Relaxed structures from a DFT study of W on Ge's site in Ge (Fd-3m)

They can include metastable forms and reference structures, such as a clean host or a free molecule. Learned potentials proposed many of the starting structures, and made any amorphous part.

A periodic cell (Ge53W, net moment 2 μB), relaxed in DD-RSH-CAM:
54
Lattice="8.5147 -8.5147 0 8.5147 0 8.5147 0 -8.5147 8.5147" pbc="T T T"
Ge 4.967 -3.546 2.117
Ge 7.759 -6.329 2.168
Ge 2.184 -0.761 2.171
Ge 3.548 -4.966 3.548
Ge 9.213 -10.66 3.562
Ge 6.368 -7.81 3.56
Ge 7.807 -9.219 4.961
Ge 4.953 -6.39 4.971
Ge 10.644 -6.388 4.966
Ge 2.124 -3.562 4.973
Ge 7.813 -3.533 4.971
Ge 4.981 -0.702 4.971
Ge 9.22 -13.488 6.39
Ge 6.386 -10.64 6.377
Ge 12.058 -10.636 6.379
Ge 3.539 -7.802 6.39
Ge 9.224 -7.804 6.392
Ge 6.392 -4.971 6.378
Ge 7.811 -12.051 7.788
Ge 4.974 -9.214 7.787
Ge 10.644 -9.223 7.8
Ge 2.087 -6.422 7.809
Ge 7.805 -6.385 7.8
Ge 13.474 -6.393 7.791
Ge 10.64 -3.559 7.791
Ge 4.966 -3.549 7.773
Ge 7.838 -0.681 7.795
Ge 6.376 -13.469 9.193
Ge 12.056 -13.486 9.178
Ge 3.56 -10.653 9.192
Ge 9.227 -10.644 9.23
Ge 14.904 -10.64 9.179
Ge 6.384 -7.802 9.229
Ge 12.065 -7.807 9.23
Ge 9.222 -4.965 9.23
W 9.215 -16.332 9.347
Ge 10.659 -12.069 10.619
Ge 7.808 -9.22 10.637
Ge 13.495 -9.233 10.619
Ge 4.958 -6.371 10.618
Ge 10.641 -6.388 10.638
Ge 7.794 -3.537 10.62
Ge 14.899 -13.478 12.049
Ge 12.068 -10.642 12.048
Ge 12.082 -16.305 12.075
Ge 9.244 -13.463 12.075
Ge 6.388 -10.642 12.063
Ge 9.225 -7.804 12.07
Ge 13.483 -12.06 13.464
Ge 10.654 -9.227 13.468
Ge 7.8 -6.378 13.468
Ge 14.908 -16.313 14.901
Ge 12.067 -13.481 14.894
Ge 9.238 -10.639 14.901

A periodic cell (Ge53W, charge -1, net moment 1 μB), relaxed in DD-RSH-CAM:
54
Lattice="8.5147 -8.5147 0 8.5147 0 8.5147 0 -8.5147 8.5147" pbc="T T T"
Ge 4.959 -3.538 2.093
Ge 7.821 -6.414 2.155
Ge 2.099 -0.661 2.165
Ge 9.231 -10.642 3.567
Ge 6.379 -7.812 3.562
Ge 3.552 -4.951 3.552
Ge 7.798 -9.229 4.973
Ge 4.963 -6.387 4.96
Ge 10.636 -6.364 4.977
Ge 2.111 -3.563 4.976
Ge 7.813 -3.519 4.974
Ge 4.958 -0.691 4.959
Ge 9.237 -13.485 6.417
Ge 6.378 -10.639 6.403
Ge 12.048 -10.631 6.38
Ge 3.558 -7.8 6.381
Ge 9.217 -7.798 6.395
Ge 6.389 -4.962 6.38
Ge 7.796 -12.064 7.805
Ge 4.953 -9.222 7.809
Ge 10.635 -9.217 7.811
Ge 2.139 -6.422 7.811
Ge 7.799 -6.378 7.811
Ge 13.478 -6.371 7.81
Ge 4.961 -3.54 7.775
Ge 10.636 -3.53 7.808
Ge 7.777 -0.657 7.806
W 9.216 -16.319 9.237
Ge 6.4 -13.494 9.25
Ge 12.055 -13.462 9.184
Ge 9.213 -10.642 9.238
Ge 14.894 -10.647 9.185
Ge 6.369 -7.795 9.238
Ge 12.065 -7.8 9.239
Ge 9.221 -4.955 9.238
Ge 3.514 -10.612 9.251
Ge 10.643 -12.067 10.635
Ge 7.796 -9.213 10.649
Ge 13.491 -9.235 10.631
Ge 4.947 -6.356 10.629
Ge 10.639 -6.381 10.649
Ge 7.797 -3.525 10.635
Ge 12.057 -16.288 12.078
Ge 9.209 -13.47 12.077
Ge 14.898 -13.469 12.058
Ge 6.369 -10.644 12.066
Ge 12.055 -10.637 12.06
Ge 9.217 -7.797 12.083
Ge 13.476 -12.054 13.477
Ge 10.639 -9.227 13.488
Ge 7.8 -6.362 13.487
Ge 14.876 -16.3 14.894
Ge 12.057 -13.466 14.918
Ge 9.202 -10.623 14.929

A periodic cell (Ge53W, charge -2), relaxed in DD-RSH-CAM:
54
Lattice="8.5147 -8.5147 0 8.5147 0 8.5147 0 -8.5147 8.5147" pbc="T T T"
Ge 7.861 -6.446 2.117
Ge 4.96 -3.538 2.064
Ge 2.042 -0.634 2.106
Ge 3.559 -4.939 3.55
Ge 9.238 -10.616 3.562
Ge 6.396 -7.777 3.563
Ge 7.791 -9.223 4.975
Ge 4.956 -6.389 4.961
Ge 10.643 -6.371 4.975
Ge 2.107 -3.545 4.963
Ge 7.816 -3.532 4.963
Ge 4.962 -0.682 4.955
Ge 9.242 -13.472 6.398
Ge 6.378 -10.637 6.408
Ge 12.055 -10.63 6.378
Ge 3.546 -7.771 6.395
Ge 9.217 -7.797 6.399
Ge 6.383 -4.959 6.381
Ge 7.795 -12.073 7.804
Ge 4.941 -9.22 7.803
Ge 10.639 -9.219 7.816
Ge 2.129 -6.377 7.821
Ge 7.795 -6.377 7.817
Ge 13.491 -6.378 7.802
Ge 4.962 -3.535 7.785
Ge 10.639 -3.525 7.806
Ge 7.805 -0.692 7.832
W 9.218 -16.297 9.175
Ge 12.069 -13.46 9.199
Ge 9.216 -10.651 9.242
Ge 14.889 -10.645 9.201
Ge 6.361 -7.799 9.242
Ge 12.072 -7.798 9.241
Ge 9.219 -4.946 9.243
Ge 6.412 -13.511 9.259
Ge 3.502 -10.599 9.26
Ge 10.643 -12.075 10.65
Ge 7.795 -9.219 10.651
Ge 13.499 -9.221 10.65
Ge 4.936 -6.373 10.65
Ge 10.642 -6.377 10.652
Ge 7.795 -3.52 10.652
Ge 12.028 -16.331 12.068
Ge 9.2 -13.494 12.074
Ge 14.898 -13.479 12.065
Ge 6.361 -10.653 12.064
Ge 12.054 -10.631 12.065
Ge 9.218 -7.798 12.086
Ge 13.476 -12.055 13.48
Ge 10.645 -9.222 13.497
Ge 7.791 -6.373 13.498
Ge 14.891 -16.339 14.912
Ge 12.058 -13.472 14.922
Ge 9.196 -10.635 14.918

A periodic cell (Ge53W, charge +2, net moment 2 μB), relaxed in DD-RSH-CAM:
54
Lattice="8.5147 -8.5147 0 8.5147 0 8.5147 0 -8.5147 8.5147" pbc="T T T"
W 8.848 -8.251 1.256
Ge 7.811 -6.189 2.131
Ge 2.439 -0.677 2.092
Ge 4.973 -3.566 2.194
Ge 9.215 -10.558 3.44
Ge 6.36 -7.772 3.539
Ge 3.497 -4.971 3.552
Ge 7.819 -9.172 4.924
Ge 4.874 -6.368 5.022
Ge 10.641 -6.393 4.977
Ge 2.095 -3.559 4.975
Ge 7.778 -3.543 4.988
Ge 4.99 -0.74 4.997
Ge 6.415 -10.629 6.322
Ge 12.026 -10.636 6.377
Ge 9.228 -7.803 6.395
Ge 6.382 -4.987 6.387
Ge 9.19 -13.563 6.476
Ge 3.449 -7.841 6.484
Ge 7.897 -0.631 7.699
Ge 7.812 -12.029 7.797
Ge 5.019 -9.212 7.779
Ge 10.633 -9.227 7.805
Ge 7.798 -6.396 7.795
Ge 13.457 -6.401 7.812
Ge 4.905 -3.596 7.753
Ge 10.636 -3.577 7.801
Ge 1.756 -6.76 8.105
Ge 3.655 -10.731 9.138
Ge 11.958 -13.584 9.185
Ge 6.329 -13.422 9.161
Ge 9.223 -10.635 9.24
Ge 14.895 -10.638 9.186
Ge 6.403 -7.809 9.239
Ge 12.046 -7.811 9.232
Ge 9.224 -4.988 9.216
Ge 10.665 -12.056 10.614
Ge 7.813 -9.221 10.648
Ge 13.492 -9.217 10.621
Ge 10.624 -6.403 10.641
Ge 5 -6.343 10.606
Ge 7.813 -3.537 10.591
Ge 14.916 -13.441 12.047
Ge 12.083 -10.647 12.044
Ge 12.176 -16.241 12.128
Ge 9.282 -13.411 12.114
Ge 6.403 -10.633 12.07
Ge 9.217 -7.81 12.079
Ge 13.482 -12.062 13.474
Ge 10.656 -9.231 13.459
Ge 7.803 -6.371 13.465
Ge 14.876 -16.279 14.876
Ge 12.069 -13.485 14.893
Ge 9.266 -10.676 14.867

A periodic cell (Ge53W, charge -4), relaxed in DD-RSH-CAM:
54
Lattice="8.5147 -8.5147 0 8.5147 0 8.5147 0 -8.5147 8.5147" pbc="T T T"
Ge 4.859 -3.657 2.276
Ge 9.414 -10.489 3.433
Ge 6.54 -7.612 3.432
Ge 3.464 -5.055 3.782
Ge 7.86 -9.168 4.82
Ge 10.644 -6.385 4.944
Ge 4.846 -6.636 5.141
Ge 1.884 -3.67 5.139
Ge 7.692 -3.636 5.072
Ge 4.878 -0.824 5.076
Ge 6.442 -10.579 6.312
Ge 9.218 -7.811 6.397
Ge 12.006 -10.81 6.506
Ge 6.221 -5.024 6.502
Ge 8.909 -13.848 6.78
Ge 3.172 -8.123 6.792
Ge 2.951 -5.567 7.056
Ge 7.682 -12.017 7.848
Ge 10.644 -9.237 7.825
Ge 7.789 -6.389 7.825
Ge 13.506 -6.378 7.797
Ge 10.647 -3.528 7.799
Ge 5.003 -9.351 7.857
Ge 4.855 -3.664 8.103
W 1.473 -7.037 8.481
Ge 15.051 -10.491 9.024
Ge 6.35 -13.476 9.331
Ge 3.543 -10.685 9.339
Ge 9.208 -10.664 9.265
Ge 6.362 -7.824 9.268
Ge 12.083 -7.804 9.254
Ge 9.222 -4.95 9.256
Ge 11.587 -13.96 9.644
Ge 8.161 -14.9 10.269
Ge 2.117 -8.871 10.27
Ge 13.648 -9.168 10.597
Ge 7.86 -3.383 10.595
Ge 7.755 -9.276 10.69
Ge 10.646 -6.384 10.681
Ge 10.608 -12.031 10.779
Ge 4.993 -6.43 10.787
Ge 14.952 -13.378 12.005
Ge 12.166 -10.588 12.007
Ge 12.043 -16.441 12.112
Ge 9.111 -13.494 12.107
Ge 6.325 -10.703 12.143
Ge 9.197 -7.832 12.086
Ge 10.637 -9.315 13.434
Ge 7.713 -6.389 13.429
Ge 13.497 -12.045 13.472
Ge 14.888 -16.385 14.893
Ge 12.064 -13.479 14.903
Ge 9.157 -10.659 14.896
Ge 8.201 -8.828 16.28

A periodic cell (Ge53W, charge -3, net moment 1 μB), relaxed in DD-RSH-CAM:
54
Lattice="8.5147 -8.5147 0 8.5147 0 8.5147 0 -8.5147 8.5147" pbc="T T T"
Ge 8.155 -6.403 1.782
Ge 2.102 -0.366 1.783
Ge 4.863 -3.654 2.268
Ge 9.384 -10.484 3.437
Ge 6.545 -7.642 3.434
Ge 3.466 -5.054 3.763
Ge 7.851 -9.176 4.849
Ge 10.634 -6.395 4.945
Ge 4.874 -6.613 5.114
Ge 1.91 -3.642 5.112
Ge 7.69 -3.631 5.079
Ge 4.882 -0.826 5.08
Ge 6.431 -10.592 6.319
Ge 9.217 -7.812 6.404
Ge 12.004 -10.799 6.512
Ge 6.232 -5.027 6.507
Ge 8.94 -13.757 6.73
Ge 3.261 -8.095 6.734
Ge 2.947 -5.575 7.011
Ge 10.638 -9.235 7.833
Ge 7.791 -6.395 7.834
Ge 13.495 -6.38 7.803
Ge 10.648 -3.541 7.804
Ge 7.673 -12.005 7.868
Ge 5.015 -9.36 7.873
Ge 4.85 -3.67 8.093
W 1.447 -7.067 8.47
Ge 15.035 -10.506 9.037
Ge 6.351 -13.492 9.329
Ge 3.53 -10.686 9.334
Ge 9.201 -10.649 9.275
Ge 6.372 -7.828 9.276
Ge 12.08 -7.806 9.257
Ge 9.22 -4.954 9.258
Ge 11.599 -13.938 9.61
Ge 13.636 -9.173 10.6
Ge 7.855 -3.393 10.598
Ge 7.764 -9.262 10.72
Ge 10.643 -6.387 10.678
Ge 10.591 -12.035 10.772
Ge 4.984 -6.44 10.775
Ge 14.943 -13.382 12.001
Ge 12.162 -10.599 12.003
Ge 12.044 -16.439 12.112
Ge 9.111 -13.495 12.109
Ge 6.323 -10.705 12.143
Ge 9.213 -7.815 12.109
Ge 10.646 -9.315 13.444
Ge 7.716 -6.378 13.443
Ge 13.492 -12.051 13.471
Ge 14.886 -16.372 14.897
Ge 12.059 -13.487 14.893
Ge 9.172 -10.663 14.902
Ge 8.171 -8.86 16.295

A periodic cell (Ge53W, charge +2, net moment 2 μB), relaxed in DD-RSH-CAM:
54
Lattice="8.5147 -8.5147 0 8.5147 0 8.5147 0 -8.5147 8.5147" pbc="T T T"
Ge 4.97 -3.544 2.134
Ge 7.751 -6.318 2.175
Ge 2.196 -0.765 2.178
Ge 3.549 -4.962 3.543
Ge 9.219 -10.659 3.555
Ge 6.368 -7.804 3.556
Ge 7.804 -9.22 4.975
Ge 4.954 -6.387 4.991
Ge 10.649 -6.386 4.977
Ge 2.125 -3.554 4.992
Ge 7.813 -3.54 4.986
Ge 4.981 -0.703 4.987
Ge 9.218 -13.486 6.371
Ge 6.383 -10.643 6.357
Ge 12.058 -10.632 6.369
Ge 3.54 -7.806 6.373
Ge 9.225 -7.803 6.37
Ge 6.394 -4.973 6.368
Ge 7.796 -12.058 7.795
Ge 4.966 -9.23 7.795
Ge 10.641 -9.219 7.826
Ge 2.102 -6.406 7.799
Ge 7.808 -6.388 7.826
Ge 13.483 -6.377 7.799
Ge 4.963 -3.55 7.792
Ge 10.656 -3.551 7.799
Ge 7.817 -0.705 7.779
Ge 6.367 -13.459 9.206
Ge 12.057 -13.486 9.165
Ge 3.568 -10.662 9.206
Ge 9.217 -10.652 9.201
Ge 14.9 -10.645 9.167
Ge 6.376 -7.813 9.202
Ge 12.073 -7.796 9.204
Ge 9.233 -4.957 9.203
W 9.21 -16.336 9.337
Ge 10.652 -12.072 10.639
Ge 13.498 -9.227 10.641
Ge 4.955 -6.378 10.639
Ge 7.801 -3.533 10.641
Ge 7.802 -9.227 10.658
Ge 10.648 -6.381 10.661
Ge 14.901 -13.48 12.025
Ge 12.066 -10.641 12.025
Ge 9.224 -7.805 12.046
Ge 12.086 -16.31 12.075
Ge 9.239 -13.463 12.073
Ge 6.388 -10.642 12.062
Ge 13.482 -12.062 13.47
Ge 10.655 -9.231 13.476
Ge 7.796 -6.376 13.476
Ge 14.906 -16.31 14.889
Ge 12.068 -13.478 14.879
Ge 9.239 -10.643 14.886

A periodic cell (Ge53W, charge -2, net moment 2 μB), relaxed in DD-RSH-CAM:
54
Lattice="8.5147 -8.5147 0 8.5147 0 8.5147 0 -8.5147 8.5147" pbc="T T T"
Ge 4.969 -3.544 2.037
Ge 7.953 -6.548 2.107
Ge 1.975 -0.552 2.11
Ge 9.246 -10.615 3.542
Ge 6.412 -7.791 3.542
Ge 3.573 -4.941 3.536
Ge 4.977 -6.387 4.932
Ge 2.123 -3.547 4.939
Ge 7.816 -3.543 4.95
Ge 4.962 -0.703 4.943
Ge 7.786 -9.246 4.963
Ge 10.659 -6.366 4.971
Ge 9.253 -13.457 6.391
Ge 6.38 -10.652 6.416
Ge 12.062 -10.648 6.378
Ge 3.589 -7.781 6.378
Ge 9.221 -7.808 6.378
Ge 6.384 -4.965 6.377
Ge 7.79 -12.092 7.817
Ge 4.942 -9.241 7.815
Ge 10.641 -9.226 7.803
Ge 7.804 -6.386 7.803
Ge 13.505 -6.37 7.814
Ge 2.229 -6.313 7.768
Ge 4.962 -3.553 7.793
Ge 10.656 -3.519 7.815
Ge 7.727 -0.758 7.814
W 9.243 -16.303 9.007
Ge 12.091 -13.452 9.219
Ge 9.219 -10.655 9.233
Ge 14.867 -10.678 9.212
Ge 6.375 -7.808 9.232
Ge 12.073 -7.804 9.231
Ge 9.227 -4.956 9.231
Ge 6.457 -13.559 9.299
Ge 3.472 -10.569 9.298
Ge 10.639 -12.079 10.649
Ge 13.499 -9.227 10.643
Ge 4.953 -6.385 10.647
Ge 10.649 -6.381 10.647
Ge 7.808 -3.528 10.644
Ge 7.8 -9.228 10.65
Ge 12.035 -16.33 12.062
Ge 9.204 -13.513 12.06
Ge 14.911 -13.486 12.068
Ge 6.363 -10.667 12.056
Ge 12.055 -10.636 12.068
Ge 9.226 -7.804 12.081
Ge 13.482 -12.063 13.478
Ge 10.644 -9.222 13.507
Ge 7.808 -6.384 13.506
Ge 14.875 -16.338 14.905
Ge 12.068 -13.472 14.931
Ge 9.199 -10.651 14.919

A periodic cell (Ge53W, charge -1, net moment 3 μB), relaxed in DD-RSH-CAM:
54
Lattice="8.5147 -8.5147 0 8.5147 0 8.5147 0 -8.5147 8.5147" pbc="T T T"
Ge 7.811 -6.403 2.118
Ge 4.967 -3.548 2.118
Ge 2.11 -0.7 2.115
Ge 9.235 -10.645 3.543
Ge 6.382 -7.792 3.545
Ge 3.55 -4.965 3.556
Ge 7.803 -9.225 4.94
Ge 10.645 -6.387 4.948
Ge 4.964 -6.39 4.96
Ge 2.123 -3.552 4.96
Ge 7.813 -3.544 4.965
Ge 4.97 -0.704 4.964
Ge 9.248 -13.472 6.391
Ge 6.393 -10.637 6.38
Ge 12.063 -10.648 6.381
Ge 3.56 -7.779 6.389
Ge 9.222 -7.807 6.377
Ge 6.381 -4.965 6.381
Ge 7.808 -12.062 7.793
Ge 4.968 -9.221 7.792
Ge 10.644 -9.224 7.795
Ge 7.804 -6.386 7.795
Ge 13.479 -6.386 7.793
Ge 2.18 -6.34 7.815
Ge 4.966 -3.549 7.79
Ge 10.643 -3.548 7.795
Ge 7.77 -0.74 7.84
W 9.231 -16.308 9.182
Ge 6.389 -13.484 9.218
Ge 12.094 -13.452 9.21
Ge 14.871 -10.67 9.209
Ge 3.545 -10.639 9.219
Ge 9.227 -10.645 9.23
Ge 6.385 -7.804 9.23
Ge 12.065 -7.805 9.23
Ge 9.221 -4.964 9.229
Ge 10.652 -12.068 10.637
Ge 7.808 -9.222 10.645
Ge 13.491 -9.229 10.635
Ge 4.962 -6.38 10.637
Ge 10.64 -6.386 10.644
Ge 7.798 -3.538 10.635
Ge 12.063 -16.33 12.057
Ge 9.218 -13.483 12.057
Ge 14.907 -13.484 12.065
Ge 6.385 -10.646 12.07
Ge 12.061 -10.636 12.066
Ge 9.225 -7.804 12.082
Ge 13.483 -12.062 13.474
Ge 10.648 -9.223 13.498
Ge 7.804 -6.383 13.498
Ge 14.895 -16.337 14.911
Ge 12.058 -13.485 14.895
Ge 9.21 -10.645 14.912
